Relaxed structures: Mg4RhAu2Ag

Films of Mg4RhAu2Ag with (11-20) faces were cut to different thicknesses. Each has the bulk's composition, and bare surfaces. Indices refer to the conventional cell of the ordered crystal (R-3m). On the cubic axes of the simpler crystal in which Rh and Ag aren't told apart, (11-20) is of the type {110}. The in-plane lattice was held at the bulk's, and all atoms relaxed.

The (11-20) surface of Mg4RhAu2Ag (R-3m), 4.5 Å film, relaxed in r2SCAN:
16
Lattice="7.9418 0.0012 0 -2.6005 7.4276 0 0 0 15.2634" pbc="T T F"
Mg 4.107 3.003 6.231
Mg 1.234 4.426 6.231
Mg 6.694 1.134 6.39
Mg -1.353 6.295 6.39
Ag 3.971 0.001 6.553
Au 1.556 1.731 6.683
Au 3.785 5.697 6.683
Rh -1.3 3.714 6.909
Rh 0 0 8.354
Au 5.085 1.984 8.58
Au 0.256 5.445 8.58
Ag 2.671 3.714 8.711
Mg -0.053 2.581 8.874
Mg 5.394 4.848 8.874
Mg 2.534 0.712 9.033
Mg 2.807 6.717 9.033

The (11-20) surface of Mg4RhAu2Ag (R-3m), 4.5 Å film, relaxed in PBEsol:
16
Lattice="7.9096 0.0003 0 -2.5908 7.3998 0 0 0 15.2634" pbc="T T F"
Mg 4.086 2.979 6.226
Mg 1.233 4.421 6.226
Mg 6.663 1.122 6.374
Mg -1.344 6.279 6.374
Ag 3.955 0 6.611
Au 1.536 1.727 6.699
Au 3.782 5.673 6.699
Rh -1.295 3.7 6.915
Rh 0 0 8.348
Au 5.078 1.973 8.564
Au 0.241 5.427 8.564
Ag 2.659 3.7 8.653
Mg -0.048 2.579 8.89
Mg 5.367 4.822 8.89
Mg 2.529 0.721 9.037
Mg 2.79 6.679 9.037

The (11-20) surface of Mg4RhAu2Ag (R-3m), 6.8 Å film, relaxed in r2SCAN:
24
Lattice="7.9418 0.0012 0 -2.6005 7.4276 0 0 0 17.5268" pbc="T T F"
Mg 4.086 2.881 6.326
Mg 1.255 4.548 6.326
Ag 3.971 0.001 6.423
Mg 6.707 1.027 6.513
Mg -1.365 6.402 6.513
Au 1.44 1.806 6.608
Au 3.901 5.623 6.608
Rh -1.3 3.714 6.73
Rh 0 0 8.763
Mg 2.641 0.818 8.763
Au 5.253 1.93 8.763
Mg -0.018 2.712 8.763
Ag 2.671 3.714 8.763
Mg 5.359 4.717 8.763
Au 0.089 5.499 8.763
Mg 2.7 6.611 8.763
Rh -1.3 3.714 10.797
Au 1.44 1.806 10.919
Au 3.901 5.623 10.919
Mg 6.707 1.027 11.014
Mg -1.365 6.402 11.014
Ag 3.971 0.001 11.103
Mg 4.086 2.881 11.201
Mg 1.255 4.548 11.201

The (11-20) surface of Mg4RhAu2Ag (R-3m), 6.8 Å film, relaxed in PBEsol:
24
Lattice="7.9096 0.0003 0 -2.5908 7.3998 0 0 0 17.5268" pbc="T T F"
Mg 4.07 2.866 6.332
Mg 1.248 4.534 6.332
Ag 3.955 0 6.45
Mg 6.678 1.02 6.501
Mg -1.359 6.38 6.501
Au 1.439 1.794 6.609
Au 3.88 5.606 6.609
Rh -1.295 3.7 6.759
Rh 0 0 8.763
Mg 2.64 0.821 8.763
Au 5.254 1.927 8.763
Mg 0.009 2.693 8.763
Ag 2.659 3.7 8.763
Mg 5.309 4.707 8.763
Au 0.065 5.474 8.763
Mg 2.679 6.579 8.763
Rh -1.295 3.7 10.768
Au 1.439 1.794 10.918
Au 3.88 5.606 10.918
Mg 6.678 1.02 11.026
Mg -1.359 6.38 11.026
Ag 3.955 0 11.077
Mg 4.07 2.866 11.194
Mg 1.248 4.534 11.194

The (11-20) surface of Mg4RhAu2Ag (R-3m), 9.1 Å film, relaxed in r2SCAN:
32
Lattice="7.9418 0.0012 0 -2.6005 7.4276 0 0 0 19.7901" pbc="T T F"
Mg 4.098 2.876 6.313
Mg 1.243 4.552 6.313
Ag 3.971 0.001 6.477
Mg 6.71 1.031 6.491
Mg -1.368 6.397 6.491
Au 1.425 1.823 6.617
Au 3.916 5.606 6.617
Rh -1.3 3.714 6.759
Rh 0 0 8.719
Au 5.278 1.894 8.741
Ag 2.671 3.714 8.696
Au 0.064 5.534 8.741
Mg 2.613 0.863 8.793
Mg -0.033 2.736 8.822
Mg 5.374 4.692 8.822
Mg 2.729 6.566 8.793
Mg 6.675 0.979 10.968
Au 1.364 1.821 11.049
Mg 4.029 2.852 10.997
Mg 1.312 4.577 10.997
Au 3.977 5.608 11.049
Mg -1.333 6.45 10.968
Ag 3.971 0.001 11.094
Rh -1.3 3.714 11.071
Rh 0 0 13.031
Au 5.216 1.892 13.173
Au 0.125 5.537 13.173
Mg -0.068 2.684 13.299
Ag 2.671 3.714 13.313
Mg 5.409 4.745 13.299
Mg 2.543 0.839 13.477
Mg 2.798 6.59 13.477

The (11-20) surface of Mg4RhAu2Ag (R-3m), 9.1 Å film, relaxed in PBEsol:
32
Lattice="7.9096 0.0003 0 -2.5908 7.3998 0 0 0 19.7901" pbc="T T F"
Mg 4.081 2.863 6.304
Mg 1.238 4.538 6.304
Ag 3.955 0 6.525
Mg 6.68 1.024 6.476
Mg -1.361 6.377 6.476
Au 1.42 1.812 6.638
Au 3.899 5.588 6.638
Rh -1.295 3.7 6.781
Rh 0 0 8.713
Au 5.263 1.891 8.723
Ag 2.659 3.7 8.672
Au 0.056 5.51 8.723
Mg 2.608 0.863 8.817
Mg -0.022 2.724 8.836
Mg 5.34 4.676 8.836
Mg 2.71 6.537 8.817
Mg 6.636 0.976 10.954
Mg 4.006 2.837 10.973
Mg 1.313 4.563 10.973
Mg -1.317 6.424 10.954
Ag 3.955 0 11.118
Au 1.351 1.81 11.067
Rh -1.295 3.7 11.078
Au 3.968 5.591 11.067
Rh 0 0 13.009
Au 5.194 1.888 13.153
Au 0.125 5.512 13.153
Mg -0.066 2.677 13.314
Ag 2.659 3.7 13.265
Mg 5.385 4.723 13.314
Mg 2.533 0.838 13.486
Mg 2.785 6.562 13.486

The (11-20) surface of Mg4RhAu2Ag (R-3m), 11.3 Å film, relaxed in r2SCAN:
40
Lattice="7.9418 0.0012 0 -2.6005 7.4276 0 0 0 22.0535" pbc="T T F"
Mg 4.085 2.866 6.316
Mg 1.256 4.563 6.316
Ag 3.971 0.001 6.452
Mg 6.702 1.016 6.501
Mg -1.361 6.412 6.501
Au 1.396 1.84 6.604
Au 3.945 5.588 6.604
Rh -1.3 3.714 6.727
Rh 0 0 8.743
Au 5.273 1.889 8.742
Ag 2.671 3.714 8.726
Au 0.068 5.54 8.742
Mg 2.597 0.867 8.769
Mg -0.046 2.739 8.805
Mg 5.387 4.69 8.805
Mg 2.744 6.561 8.769
Ag 3.971 0.001 11.027
Mg 6.68 0.959 11.027
Au 1.33 1.837 11.027
Mg 4.048 2.822 11.027
Rh -1.3 3.714 11.027
Mg 1.294 4.607 11.027
Au 4.011 5.592 11.027
Mg -1.338 6.47 11.027
Mg -0.046 2.739 13.249
Mg 5.387 4.69 13.249
Rh 0 0 13.31
Mg 2.597 0.867 13.284
Au 5.273 1.889 13.312
Ag 2.671 3.714 13.327
Au 0.068 5.54 13.312
Mg 2.744 6.561 13.284
Rh -1.3 3.714 15.327
Au 1.396 1.84 15.45
Au 3.945 5.588 15.45
Ag 3.971 0.001 15.602
Mg 6.702 1.016 15.552
Mg -1.361 6.412 15.552
Mg 4.085 2.866 15.738
Mg 1.256 4.563 15.738

The (11-20) surface of Mg4RhAu2Ag (R-3m), 11.3 Å film, relaxed in PBEsol:
40
Lattice="7.9096 0.0003 0 -2.5908 7.3998 0 0 0 22.0535" pbc="T T F"
Mg 4.065 2.847 6.325
Mg 1.254 4.553 6.325
Ag 3.955 0 6.494
Mg 6.668 1.006 6.496
Mg -1.35 6.394 6.496
Au 1.382 1.835 6.624
Au 3.936 5.565 6.624
Rh -1.295 3.7 6.752
Rh 0 0 8.746
Au 5.263 1.884 8.744
Ag 2.659 3.7 8.722
Au 0.056 5.516 8.744
Mg 2.594 0.868 8.781
Mg -0.035 2.729 8.819
Mg 5.353 4.671 8.819
Mg 2.725 6.532 8.781
Ag 3.955 0 11.027
Mg 6.648 0.953 11.027
Au 1.326 1.826 11.027
Mg 4.025 2.809 11.027
Rh -1.295 3.7 11.027
Mg 1.294 4.591 11.027
Au 3.992 5.574 11.027
Mg -1.329 6.447 11.027
Mg -0.035 2.729 13.235
Mg 5.353 4.671 13.235
Rh 0 0 13.308
Mg 2.594 0.868 13.272
Au 5.263 1.884 13.31
Ag 2.659 3.7 13.331
Au 0.056 5.516 13.31
Mg 2.725 6.532 13.272
Rh -1.295 3.7 15.302
Au 1.382 1.835 15.429
Au 3.936 5.565 15.429
Ag 3.955 0 15.56
Mg 6.668 1.006 15.558
Mg -1.35 6.394 15.558
Mg 4.065 2.847 15.728
Mg 1.254 4.553 15.728
